Relaxed structures from a DFT study of interstitial Li in AlN (P63mc)

They can include metastable forms, forms that only their symmetry keeps from distorting, and reference structures, such as a clean host or a free molecule. Many lattices were held, and may come from another functional.

A supercell with the defect (36 Al, 1 Li and 36 N atoms, charge +1), relaxed in r2SCAN:
73
Lattice="9.3154 0 0 4.6577 8.0673 0 0 0 9.952" pbc="T T T"
Al 3.107 1.794 0.014
Al 6.209 1.794 0.014
Al 4.658 4.481 0.014
Al 7.761 4.481 0.008
Al 10.87 4.481 0.008
Al 9.315 7.174 0.008
Li 0 0 1.107
N 3.113 1.797 1.912
N 6.197 1.797 1.912
N 9.313 1.759 1.883
N 4.655 4.468 1.912
N 7.759 4.479 1.904
N 10.867 4.479 1.904
N 6.181 7.185 1.883
N 9.313 7.171 1.904
N 12.445 7.185 1.883
Al 4.657 0.898 2.505
Al 3.107 3.584 2.505
Al 6.208 3.584 2.505
Al 9.315 3.58 2.493
Al 7.758 6.277 2.493
Al 10.872 6.277 2.493
Al 1.606 0.927 2.554
Al 7.708 0.927 2.554
Al 4.657 6.212 2.555
N 1.558 0.9 4.423
N 4.66 0.902 4.4
N 7.762 0.9 4.423
N 3.111 3.586 4.4
N 6.209 3.586 4.4
N 9.318 3.58 4.387
N 4.66 6.273 4.423
N 7.758 6.281 4.387
N 10.877 6.281 4.387
Al 3.114 1.798 5.006
Al 6.202 1.798 5.006
Al 9.315 1.797 5.005
Al 4.658 4.472 5.006
Al 7.76 4.481 4.973
Al 10.871 4.481 4.973
Al 6.214 7.169 5.005
Al 9.315 7.174 4.973
Al 12.417 7.169 5.005
N 3.102 1.791 6.9
N 6.208 1.791 6.9
N 9.313 1.794 6.902
N 4.655 4.48 6.9
N 7.757 4.478 6.868
N 10.869 4.478 6.868
N 6.211 7.167 6.903
N 9.313 7.173 6.868
N 12.415 7.167 6.903
Al 9.315 3.603 7.444
Al 7.777 6.266 7.444
Al 10.853 6.266 7.444
Al 1.554 0.897 7.476
Al 4.657 0.894 7.477
Al 7.761 0.897 7.476
Al 3.103 3.586 7.477
Al 6.212 3.586 7.477
Al 4.657 6.273 7.476
N 9.318 3.632 9.344
N 7.803 6.255 9.344
N 10.832 6.255 9.344
N 1.537 0.888 9.392
N 4.66 0.895 9.377
N 7.783 0.888 9.392
N 3.105 3.589 9.377
N 6.215 3.589 9.377
N 4.66 6.298 9.392
Al 9.315 1.888 9.88
Al 6.293 7.124 9.88
Al 12.338 7.124 9.88

A supercell with the defect (96 Al, 1 Li and 96 N atoms, charge +1), relaxed in r2SCAN:
193
Lattice="12.4205 0 0 6.2102 10.7565 0 0 0 14.928" pbc="T T T"
Al 3.108 1.794 0.011
Al 6.21 1.795 0.006
Al 9.312 1.794 0.011
Al 4.659 4.481 0.006
Al 7.761 4.481 0.006
Al 10.858 4.498 0.006
Al 13.983 4.498 0.006
Al 6.21 7.168 0.011
Al 9.324 7.154 0.006
Al 12.42 7.171 0.004
Al 15.516 7.154 0.006
Al 10.887 9.861 0.006
Al 13.954 9.861 0.006
Li -0.001 -0.001 1.095
N 3.119 1.801 1.91
N 6.21 1.793 1.904
N 9.3 1.801 1.91
N 12.42 1.76 1.878
N 4.658 4.481 1.904
N 7.762 4.481 1.904
N 10.869 4.476 1.904
N 13.971 4.476 1.904
N 6.21 7.154 1.91
N 9.311 7.174 1.904
N 12.42 7.171 1.903
N 15.529 7.175 1.904
N 7.734 9.876 1.878
N 10.862 9.861 1.904
N 13.978 9.861 1.904
N 17.106 9.876 1.878
Al 1.609 0.929 2.55
Al 4.668 0.898 2.501
Al 7.752 0.898 2.501
Al 10.812 0.929 2.55
Al 3.111 3.594 2.501
Al 6.21 3.585 2.498
Al 9.309 3.594 2.501
Al 12.42 3.579 2.494
Al 4.653 6.265 2.501
Al 7.767 6.265 2.501
Al 10.87 6.276 2.497
Al 13.971 6.276 2.497
Al 6.21 8.899 2.55
Al 9.31 8.967 2.494
Al 12.421 8.962 2.497
Al 15.531 8.967 2.494
N 1.556 0.899 4.417
N 4.658 0.897 4.397
N 7.764 0.897 4.397
N 10.865 0.899 4.417
N 3.106 3.585 4.397
N 6.211 3.586 4.395
N 9.316 3.585 4.397
N 12.421 3.577 4.389
N 4.659 6.275 4.397
N 7.763 6.275 4.397
N 10.867 6.275 4.393
N 13.974 6.275 4.393
N 6.211 8.96 4.417
N 9.308 8.969 4.389
N 12.421 8.965 4.393
N 15.534 8.969 4.389
Al 3.115 1.799 5.004
Al 6.21 1.794 4.99
Al 9.305 1.799 5.004
Al 12.42 1.796 5.008
Al 4.659 4.481 4.99
Al 7.762 4.481 4.99
Al 10.868 4.481 4.987
Al 13.973 4.481 4.987
Al 6.21 7.159 5.004
Al 9.315 7.171 4.987
Al 12.42 7.171 4.984
Al 15.526 7.171 4.986
Al 7.766 9.858 5.008
Al 10.867 9.86 4.986
Al 13.974 9.86 4.986
Al 17.075 9.858 5.008
N 3.105 1.792 6.894
N 6.21 1.792 6.886
N 9.315 1.792 6.894
N 12.42 1.791 6.897
N 4.657 4.481 6.886
N 7.762 4.481 6.886
N 10.869 4.48 6.884
N 13.971 4.48 6.884
N 6.21 7.17 6.894
N 9.314 7.172 6.884
N 12.42 7.171 6.879
N 15.526 7.172 6.884
N 7.762 9.86 6.897
N 10.865 9.859 6.884
N 13.975 9.859 6.884
N 17.078 9.86 6.897
Al 1.554 0.897 7.487
Al 4.66 0.896 7.478
Al 7.761 0.896 7.478
Al 10.867 0.897 7.487
Al 3.106 3.587 7.478
Al 6.21 3.585 7.477
Al 9.315 3.587 7.478
Al 12.42 3.588 7.48
Al 4.656 6.273 7.478
Al 7.764 6.273 7.478
Al 10.869 6.275 7.469
Al 13.972 6.275 7.469
Al 6.21 8.962 7.487
Al 9.317 8.963 7.48
Al 12.42 8.963 7.469
Al 15.524 8.963 7.48
N 1.552 0.896 9.386
N 4.658 0.898 9.375
N 7.763 0.898 9.375
N 10.869 0.896 9.386
N 3.107 3.586 9.375
N 6.211 3.586 9.375
N 9.315 3.586 9.375
N 12.421 3.586 9.379
N 4.659 6.274 9.375
N 7.762 6.274 9.375
N 10.869 6.276 9.366
N 13.973 6.276 9.366
N 6.211 8.965 9.386
N 9.316 8.964 9.379
N 12.421 8.963 9.366
N 15.526 8.964 9.379
Al 3.107 1.794 9.964
Al 6.21 1.794 9.962
Al 9.313 1.794 9.964
Al 12.42 1.795 9.967
Al 4.659 4.481 9.962
Al 7.762 4.481 9.962
Al 10.864 4.485 9.954
Al 13.976 4.485 9.954
Al 6.21 7.168 9.964
Al 9.316 7.166 9.954
Al 12.42 7.171 9.954
Al 15.525 7.166 9.954
Al 7.765 9.859 9.967
Al 10.872 9.862 9.954
Al 13.969 9.862 9.954
Al 17.076 9.859 9.967
N 3.103 1.792 11.867
N 6.21 1.793 11.862
N 9.316 1.792 11.867
N 12.42 1.798 11.876
N 4.658 4.481 11.862
N 7.762 4.481 11.862
N 10.862 4.485 11.852
N 13.978 4.485 11.852
N 6.21 7.172 11.867
N 9.316 7.164 11.852
N 12.42 7.171 11.856
N 15.524 7.164 11.852
N 7.767 9.857 11.876
N 10.874 9.863 11.852
N 13.966 9.863 11.852
N 17.073 9.857 11.876
Al 1.555 0.898 12.444
Al 4.66 0.896 12.445
Al 7.761 0.896 12.445
Al 10.866 0.898 12.444
Al 3.106 3.587 12.445
Al 6.21 3.586 12.447
Al 9.314 3.587 12.445
Al 12.42 3.609 12.418
Al 4.657 6.273 12.445
Al 7.764 6.273 12.445
Al 10.869 6.275 12.441
Al 13.972 6.275 12.441
Al 6.21 8.961 12.444
Al 9.335 8.952 12.418
Al 12.42 8.963 12.441
Al 15.506 8.952 12.417
N 4.655 0.895 14.347
N 7.767 0.895 14.347
N 3.102 3.584 14.347
N 6.211 3.586 14.347
N 9.319 3.584 14.347
N 12.421 3.641 14.32
N 4.658 6.279 14.347
N 7.764 6.279 14.347
N 10.871 6.276 14.342
N 13.971 6.276 14.342
N 9.364 8.936 14.32
N 15.478 8.936 14.32
N 12.421 8.962 14.342
N 1.534 0.886 14.364
N 10.887 0.886 14.364
N 6.211 8.986 14.364
Al 12.42 1.895 14.85
Al 7.852 9.809 14.85
Al 16.989 9.809 14.85

A supercell with the defect (36 Al, 1 Li and 36 N atoms, charge +1), relaxed in HSE06 with r2SCAN's correction to the forces for the k-mesh:
73
Lattice="9.3133 0 0 4.6567 8.0656 0 0 0 9.9491" pbc="T T T"
Al 3.106 1.793 0.014
Al 6.208 1.793 0.014
Al 4.657 4.48 0.014
Al 7.759 4.48 0.008
Al 10.868 4.48 0.008
Al 9.313 7.173 0.008
Li 0 0 1.109
N 3.112 1.796 1.911
N 6.196 1.796 1.911
N 9.311 1.759 1.883
N 4.654 4.467 1.911
N 7.757 4.478 1.904
N 10.865 4.478 1.904
N 6.179 7.183 1.883
N 9.311 7.169 1.904
N 12.442 7.183 1.883
Al 4.656 0.898 2.504
Al 3.106 3.583 2.504
Al 6.207 3.583 2.504
Al 9.313 3.579 2.492
Al 7.756 6.276 2.492
Al 10.87 6.276 2.492
Al 1.606 0.927 2.553
Al 7.707 0.927 2.553
Al 4.656 6.21 2.553
N 1.558 0.9 4.422
N 4.659 0.902 4.398
N 7.76 0.9 4.422
N 3.11 3.585 4.398
N 6.208 3.585 4.398
N 9.316 3.579 4.386
N 4.659 6.272 4.422
N 7.757 6.279 4.386
N 10.875 6.279 4.386
Al 3.113 1.798 5.004
Al 6.201 1.798 5.004
Al 9.313 1.797 5.003
Al 4.657 4.471 5.005
Al 7.759 4.48 4.971
Al 10.868 4.48 4.971
Al 6.213 7.168 5.003
Al 9.313 7.173 4.971
Al 12.414 7.168 5.003
N 3.102 1.79 6.898
N 6.206 1.79 6.898
N 9.311 1.793 6.901
N 4.654 4.479 6.898
N 7.755 4.477 6.866
N 10.866 4.477 6.866
N 6.209 7.166 6.901
N 9.311 7.171 6.866
N 12.412 7.166 6.901
Al 9.313 3.602 7.441
Al 7.776 6.264 7.441
Al 10.85 6.264 7.441
Al 1.553 0.897 7.473
Al 4.656 0.894 7.474
Al 7.759 0.897 7.473
Al 3.102 3.586 7.474
Al 6.211 3.586 7.474
Al 4.656 6.271 7.473
N 9.316 3.63 9.341
N 7.801 6.254 9.341
N 10.83 6.254 9.341
N 1.537 0.888 9.389
N 4.659 0.895 9.374
N 7.782 0.888 9.389
N 3.104 3.589 9.374
N 6.214 3.589 9.374
N 4.659 6.296 9.389
Al 9.313 1.887 9.877
Al 6.291 7.122 9.876
Al 12.336 7.123 9.876

A supercell with the defect (36 Al, 1 Li and 36 N atoms, charge +1), relaxed in PBEsol with r2SCAN's correction to the forces for the k-mesh:
73
Lattice="9.3391 0 0 4.6695 8.0879 0 0 0 9.9644" pbc="T T T"
Al 3.114 1.798 0.013
Al 6.226 1.798 0.013
Al 4.67 4.493 0.013
Al 7.78 4.492 0.008
Al 10.899 4.492 0.008
Al 9.339 7.193 0.008
Li 0 -0.001 1.107
N 3.121 1.801 1.914
N 6.212 1.801 1.914
N 9.336 1.763 1.885
N 4.667 4.478 1.914
N 7.778 4.49 1.908
N 10.894 4.49 1.908
N 6.196 7.203 1.885
N 9.336 7.189 1.908
N 12.477 7.203 1.885
Al 4.669 0.901 2.507
Al 3.115 3.593 2.507
Al 6.224 3.593 2.507
Al 9.339 3.587 2.495
Al 7.776 6.294 2.495
Al 10.901 6.294 2.495
Al 1.611 0.93 2.557
Al 7.727 0.93 2.557
Al 4.669 6.227 2.557
N 1.562 0.903 4.431
N 4.672 0.905 4.406
N 7.782 0.903 4.431
N 3.119 3.595 4.406
N 6.225 3.595 4.406
N 9.342 3.589 4.393
N 4.672 6.289 4.432
N 7.778 6.297 4.393
N 10.905 6.297 4.393
Al 3.122 1.803 5.012
Al 6.218 1.803 5.012
Al 9.339 1.802 5.011
Al 4.67 4.484 5.012
Al 7.78 4.492 4.977
Al 10.898 4.492 4.977
Al 6.23 7.187 5.011
Al 9.339 7.193 4.977
Al 12.449 7.187 5.011
N 3.11 1.795 6.911
N 6.223 1.795 6.911
N 9.336 1.798 6.914
N 4.667 4.491 6.911
N 7.776 4.489 6.876
N 10.897 4.489 6.876
N 6.226 7.185 6.914
N 9.336 7.191 6.876
N 12.446 7.185 6.914
Al 1.557 0.899 7.486
Al 4.669 0.896 7.485
Al 7.781 0.899 7.486
Al 3.11 3.596 7.485
Al 6.228 3.596 7.485
Al 9.339 3.613 7.45
Al 4.669 6.289 7.486
Al 7.798 6.281 7.45
Al 10.879 6.281 7.45
N 1.54 0.89 9.406
N 4.672 0.898 9.39
N 7.804 0.89 9.406
N 3.113 3.599 9.39
N 6.231 3.599 9.39
N 9.342 3.645 9.354
N 4.672 6.315 9.406
N 7.827 6.269 9.354
N 10.857 6.269 9.354
Al 9.339 1.896 9.889
Al 6.311 7.141 9.889
Al 12.368 7.141 9.889
